Relaxed structures: In3GaAs2Sb2

A uniaxial stress strained In3GaAs2Sb2 along [010]. Positive strain is tensile. Indices refer to the conventional cell of the ordered crystal (Pmm2). On the tetragonal axes of the simpler crystal in which Ga and In aren't told apart, [010] is of the type <100>. The atoms and the rest of the lattice relaxed, so that the only stress is the imposed one.

In3GaAs2Sb2 (Pmm2), relaxed in r2SCAN (VASP):
{"group": "Pmm2", "cell": {"a": 4.389, "b": 4.413, "c": 12.499}, "sites": [["As", "1c", 0.5, 0, 0.3704], ["As", "1c", 0.5, 0, 0.8875], ["Ga", "1a", 0, 0, 0.9925], ["In", "1a", 0, 0, 0.4916], ["In", "1d", 0.5, 0.5, 0.2508], ["In", "1d", 0.5, 0.5, 0.767], ["Sb", "1b", 0, 0.5, 0.1116], ["Sb", "1b", 0, 0.5, 0.6286]]}

In3GaAs2Sb2 (Pmm2), relaxed in LDA (CP2K):
{"group": "Pmm2", "cell": {"a": 4.346, "b": 4.357, "c": 12.331}, "sites": [["As", "1c", 0.5, 0, 0.3706], ["As", "1c", 0.5, 0, 0.8877], ["Ga", "1a", 0, 0, 0.9924], ["In", "1a", 0, 0, 0.4917], ["In", "1d", 0.5, 0.5, 0.2502], ["In", "1d", 0.5, 0.5, 0.7666], ["Sb", "1b", 0, 0.5, 0.1119], ["Sb", "1b", 0, 0.5, 0.6289]]}

In3GaAs2Sb2 (Pmm2), -1% uniaxial strain along [010], relaxed in r2SCAN (VASP):
{"group": "Pmm2", "cell": {"a": 4.37, "b": 4.392, "c": 12.556}, "sites": [["As", "1b", 0, 0.5, 0.1121], ["As", "1b", 0, 0.5, 0.6291], ["Ga", "1a", 0, 0, 0.0078], ["In", "1a", 0, 0, 0.5089], ["In", "1d", 0.5, 0.5, 0.2335], ["In", "1d", 0.5, 0.5, 0.7497], ["Sb", "1c", 0.5, 0, 0.3709], ["Sb", "1c", 0.5, 0, 0.8879]]}

In3GaAs2Sb2 (Pmm2), -1% uniaxial strain along [010], relaxed in PBEsol (GPAW):
{"group": "Pmm2", "cell": {"a": 4.345, "b": 4.379, "c": 12.456}, "sites": [["As", "1b", 0, 0.5, 0.1126], ["As", "1b", 0, 0.5, 0.6288], ["Ga", "1a", 0, 0, 0.008], ["In", "1a", 0, 0, 0.5089], ["In", "1d", 0.5, 0.5, 0.2341], ["In", "1d", 0.5, 0.5, 0.7498], ["Sb", "1c", 0.5, 0, 0.3708], ["Sb", "1c", 0.5, 0, 0.8871]]}

In3GaAs2Sb2 (Pmm2), -1% uniaxial strain along [010], relaxed in LDA (CP2K):
{"group": "Pmm2", "cell": {"a": 4.315, "b": 4.35, "c": 12.388}, "sites": [["As", "1b", 0, 0.5, 0.1119], ["As", "1b", 0, 0.5, 0.629], ["Ga", "1a", 0, 0, 0.0079], ["In", "1a", 0, 0, 0.5088], ["In", "1d", 0.5, 0.5, 0.2339], ["In", "1d", 0.5, 0.5, 0.7503], ["Sb", "1c", 0.5, 0, 0.3706], ["Sb", "1c", 0.5, 0, 0.8877]]}

In3GaAs2Sb2 (Pmm2), -0.5% uniaxial strain along [010], relaxed in r2SCAN (VASP):
{"group": "Pmm2", "cell": {"a": 4.39, "b": 4.392, "c": 12.528}, "sites": [["As", "1c", 0.5, 0, 0.3706], ["As", "1c", 0.5, 0, 0.8876], ["Ga", "1a", 0, 0, 0.9923], ["In", "1a", 0, 0, 0.4914], ["In", "1d", 0.5, 0.5, 0.2506], ["In", "1d", 0.5, 0.5, 0.7668], ["Sb", "1b", 0, 0.5, 0.1118], ["Sb", "1b", 0, 0.5, 0.6288]]}

In3GaAs2Sb2 (Pmm2), -0.5% uniaxial strain along [010], relaxed in PBEsol (GPAW):
{"group": "Pmm2", "cell": {"a": 4.367, "b": 4.373, "c": 12.428}, "sites": [["As", "1b", 0, 0.5, 0.1129], ["As", "1b", 0, 0.5, 0.629], ["Ga", "1a", 0, 0, 0.0076], ["In", "1a", 0, 0, 0.5085], ["In", "1d", 0.5, 0.5, 0.2339], ["In", "1d", 0.5, 0.5, 0.7494], ["Sb", "1c", 0.5, 0, 0.3712], ["Sb", "1c", 0.5, 0, 0.8874]]}

In3GaAs2Sb2 (Pmm2), -0.5% uniaxial strain along [010], relaxed in LDA (CP2K):
{"group": "Pmm2", "cell": {"a": 4.336, "b": 4.35, "c": 12.356}, "sites": [["As", "1b", 0, 0.5, 0.112], ["As", "1b", 0, 0.5, 0.6292], ["Ga", "1a", 0, 0, 0.0078], ["In", "1a", 0, 0, 0.5086], ["In", "1d", 0.5, 0.5, 0.2337], ["In", "1d", 0.5, 0.5, 0.7501], ["Sb", "1c", 0.5, 0, 0.3708], ["Sb", "1c", 0.5, 0, 0.8879]]}

In3GaAs2Sb2 (Pmm2), +0.5% uniaxial strain along [010], relaxed in r2SCAN (VASP):
{"group": "Pmm2", "cell": {"a": 4.389, "b": 4.436, "c": 12.465}, "sites": [["As", "1c", 0.5, 0, 0.3702], ["As", "1c", 0.5, 0, 0.8873], ["Ga", "1a", 0, 0, 0.9926], ["In", "1a", 0, 0, 0.4918], ["In", "1d", 0.5, 0.5, 0.251], ["In", "1d", 0.5, 0.5, 0.7672], ["Sb", "1b", 0, 0.5, 0.1114], ["Sb", "1b", 0, 0.5, 0.6284]]}

In3GaAs2Sb2 (Pmm2), +0.5% uniaxial strain along [010], relaxed in PBEsol (GPAW):
{"group": "Pmm2", "cell": {"a": 4.368, "b": 4.411, "c": 12.366}, "sites": [["As", "1c", 0.5, 0, 0.3705], ["As", "1c", 0.5, 0, 0.8866], ["Ga", "1a", 0, 0, 0.9929], ["In", "1a", 0, 0, 0.492], ["In", "1d", 0.5, 0.5, 0.2512], ["In", "1d", 0.5, 0.5, 0.7667], ["Sb", "1b", 0, 0.5, 0.112], ["Sb", "1b", 0, 0.5, 0.6282]]}

In3GaAs2Sb2 (Pmm2), +0.5% uniaxial strain along [010], relaxed in LDA (CP2K):
{"group": "Pmm2", "cell": {"a": 4.34, "b": 4.38, "c": 12.303}, "sites": [["As", "1c", 0.5, 0, 0.3703], ["As", "1c", 0.5, 0, 0.8873], ["Ga", "1a", 0, 0, 0.9927], ["In", "1a", 0, 0, 0.4921], ["In", "1d", 0.5, 0.5, 0.2507], ["In", "1d", 0.5, 0.5, 0.767], ["Sb", "1b", 0, 0.5, 0.1115], ["Sb", "1b", 0, 0.5, 0.6284]]}

In3GaAs2Sb2 (Pmm2), +1% uniaxial strain along [010], relaxed in r2SCAN (VASP):
{"group": "Pmm2", "cell": {"a": 4.388, "b": 4.458, "c": 12.434}, "sites": [["As", "1c", 0.5, 0, 0.37], ["As", "1c", 0.5, 0, 0.8871], ["Ga", "1a", 0, 0, 0.9928], ["In", "1a", 0, 0, 0.492], ["In", "1d", 0.5, 0.5, 0.2512], ["In", "1d", 0.5, 0.5, 0.7675], ["Sb", "1b", 0, 0.5, 0.1112], ["Sb", "1b", 0, 0.5, 0.6281]]}

In3GaAs2Sb2 (Pmm2), +1% uniaxial strain along [010], relaxed in PBEsol (GPAW):
{"group": "Pmm2", "cell": {"a": 4.367, "b": 4.433, "c": 12.333}, "sites": [["As", "1c", 0.5, 0, 0.3703], ["As", "1c", 0.5, 0, 0.8864], ["Ga", "1a", 0, 0, 0.993], ["In", "1a", 0, 0, 0.4922], ["In", "1d", 0.5, 0.5, 0.2514], ["In", "1d", 0.5, 0.5, 0.7669], ["Sb", "1b", 0, 0.5, 0.1118], ["Sb", "1b", 0, 0.5, 0.628]]}

In3GaAs2Sb2 (Pmm2), +1% uniaxial strain along [010], relaxed in LDA (CP2K):
{"group": "Pmm2", "cell": {"a": 4.339, "b": 4.402, "c": 12.27}, "sites": [["As", "1c", 0.5, 0, 0.3701], ["As", "1c", 0.5, 0, 0.8872], ["Ga", "1a", 0, 0, 0.9929], ["In", "1a", 0, 0, 0.4923], ["In", "1d", 0.5, 0.5, 0.2509], ["In", "1d", 0.5, 0.5, 0.7672], ["Sb", "1b", 0, 0.5, 0.1113], ["Sb", "1b", 0, 0.5, 0.6282]]}

In3GaAs2Sb2 (Pmm2), +1% uniaxial strain along [010], other dimensions held, relaxed in r2SCAN (VASP):
{"group": "Pmm2", "cell": {"a": 4.389, "b": 4.458, "c": 12.5}, "sites": [["As", "1c", 0.5, 0, 0.3701], ["As", "1c", 0.5, 0, 0.8871], ["Ga", "1a", 0, 0, 0.9928], ["In", "1a", 0, 0, 0.4921], ["In", "1d", 0.5, 0.5, 0.2512], ["In", "1d", 0.5, 0.5, 0.7673], ["Sb", "1b", 0, 0.5, 0.1113], ["Sb", "1b", 0, 0.5, 0.6281]]}

In3GaAs2Sb2 (Pmm2), +1% uniaxial strain along [010], other dimensions held, relaxed in PBEsol (GPAW):
{"group": "Pmm2", "cell": {"a": 4.368, "b": 4.433, "c": 12.399}, "sites": [["As", "1c", 0.5, 0, 0.3703], ["As", "1c", 0.5, 0, 0.8864], ["Ga", "1a", 0, 0, 0.993], ["In", "1a", 0, 0, 0.4922], ["In", "1d", 0.5, 0.5, 0.2514], ["In", "1d", 0.5, 0.5, 0.7668], ["Sb", "1b", 0, 0.5, 0.1119], ["Sb", "1b", 0, 0.5, 0.628]]}

In3GaAs2Sb2 (Pmm2), +1% uniaxial strain along [010], other dimensions held, relaxed in LDA (CP2K):
{"group": "Pmm2", "cell": {"a": 4.345, "b": 4.402, "c": 12.331}, "sites": [["As", "1c", 0.5, 0, 0.3702], ["As", "1c", 0.5, 0, 0.8871], ["Ga", "1a", 0, 0, 0.9929], ["In", "1a", 0, 0, 0.4923], ["In", "1d", 0.5, 0.5, 0.2509], ["In", "1d", 0.5, 0.5, 0.767], ["Sb", "1b", 0, 0.5, 0.1114], ["Sb", "1b", 0, 0.5, 0.6283]]}
